Relaxed structures: La2Rh2Pd

The outermost plane of La on both faces of a (100) film of La2Rh2Pd was replaced by Pr, Nd or Lu. The film has 20 atoms in its cell. They relaxed, at the in-plane lattice that an earlier step gave it.

A (100) film of La2Rh2Pd, about 9 Å thick (on the ordered crystal's own axes), relaxed in PBEsol (VASP):
20
Lattice="5.6083 0 0 0 8.1354 0 0 0 19.8611" pbc="T T F"
Pd 0 0 6.382
La 2.804 1.852 6.367
La 2.804 6.283 6.367
Rh 1.35 4.068 6.794
Rh 4.259 4.068 6.794
Rh 1.518 0 8.545
Rh 4.091 0 8.545
La 0 2.363 8.809
La 0 5.772 8.809
Pd 2.804 4.068 9.016
Pd 0 0 10.845
La 2.804 1.704 11.052
La 2.804 6.431 11.052
Rh 1.286 4.068 11.316
Rh 4.322 4.068 11.316
Rh 1.454 0 13.067
Rh 4.154 0 13.067
La 0 2.215 13.494
Pd 2.804 4.068 13.479
La 0 5.92 13.494

A (100) film of La2Rh2Pd, about 9 Å thick (on the ordered crystal's own axes), relaxed in r2SCAN (our DFT code):
20
Lattice="5.6083 0 0 0 8.1354 0 0 0 19.8611" pbc="T T F"
La 2.804 1.888 6.212
La 2.804 6.248 6.212
Pd 0 0 6.309
Rh 1.351 4.068 6.728
Rh 4.257 4.068 6.728
Rh 1.525 0 8.509
Rh 4.083 0 8.509
La 0 2.334 8.762
La 0 5.801 8.762
Pd 2.804 4.068 8.998
Pd 0 0 10.863
La 2.804 1.733 11.099
La 2.804 6.402 11.099
Rh 1.279 4.068 11.352
Rh 4.33 4.068 11.352
Rh 1.453 0 13.133
Rh 4.155 0 13.133
La 0 2.18 13.649
Pd 2.804 4.068 13.552
La 0 5.955 13.649

A (100) film of La2Rh2Pd, about 9 Å thick (on the ordered crystal's own axes), with Pr for the outermost La, spin-polarized, relaxed in PBEsol (VASP):
20
Lattice="5.6083 0 0 0 8.1354 0 0 0 20.1331" pbc="T T F"
Pd 0 0 6.464
Pr 2.804 1.817 6.705
Pr 2.804 6.319 6.705
Rh 1.362 4.068 6.937
Rh 4.247 4.068 6.937
Rh 1.488 0 8.601
Rh 4.12 0 8.601
La 0 2.401 8.99
La 0 5.735 8.99
Pd 2.804 4.068 9.172
Pd 0 0 10.962
La 2.804 1.667 11.143
La 2.804 6.468 11.143
Rh 1.316 4.068 11.532
Rh 4.292 4.068 11.532
Rh 1.443 0 13.196
Rh 4.166 0 13.196
Pr 0 2.251 13.428
Pr 0 5.885 13.428
Pd 2.804 4.068 13.669

A (100) film of La2Rh2Pd, about 9 Å thick (on the ordered crystal's own axes), with Lu for the outermost La, relaxed in PBEsol (VASP):
20
Lattice="5.6083 0 0 0 8.1354 0 0 0 20.1331" pbc="T T F"
Pd 0 0 6.535
Lu 2.804 1.752 6.88
Lu 2.804 6.383 6.88
Rh 1.328 4.068 6.952
Rh 4.28 4.068 6.952
Rh 1.48 0 8.695
Rh 4.128 0 8.695
La 0 2.409 8.939
La 0 5.727 8.939
Pd 2.804 4.068 9.117
Pd 0 0 11.016
La 2.804 1.659 11.194
La 2.804 6.476 11.194
Rh 1.324 4.068 11.438
Rh 4.284 4.068 11.438
Rh 1.476 0 13.181
Rh 4.132 0 13.181
Lu 0 2.315 13.253
Lu 0 5.82 13.253
Pd 2.804 4.068 13.598

A (100) film of La2Rh2Pd, about 9 Å thick (on the ordered crystal's own axes), with Lu for the outermost La, relaxed in r2SCAN (our DFT code):
20
Lattice="5.6083 0 0 0 8.1354 0 0 0 20.1331" pbc="T T F"
Pd 0 0 6.444
Lu 2.804 1.753 6.799
Lu 2.804 6.382 6.799
Rh 1.33 4.068 6.908
Rh 4.279 4.068 6.908
Rh 1.478 0 8.629
Rh 4.13 0 8.629
La 0 2.396 8.913
La 0 5.74 8.913
Pd 2.804 4.068 9.112
Pd 0 0 11.021
La 2.804 1.672 11.22
La 2.804 6.463 11.22
Rh 1.326 4.068 11.504
Rh 4.283 4.068 11.504
Rh 1.474 0 13.226
Rh 4.134 0 13.226
Lu 0 2.314 13.334
Lu 0 5.821 13.334
Pd 2.804 4.068 13.689
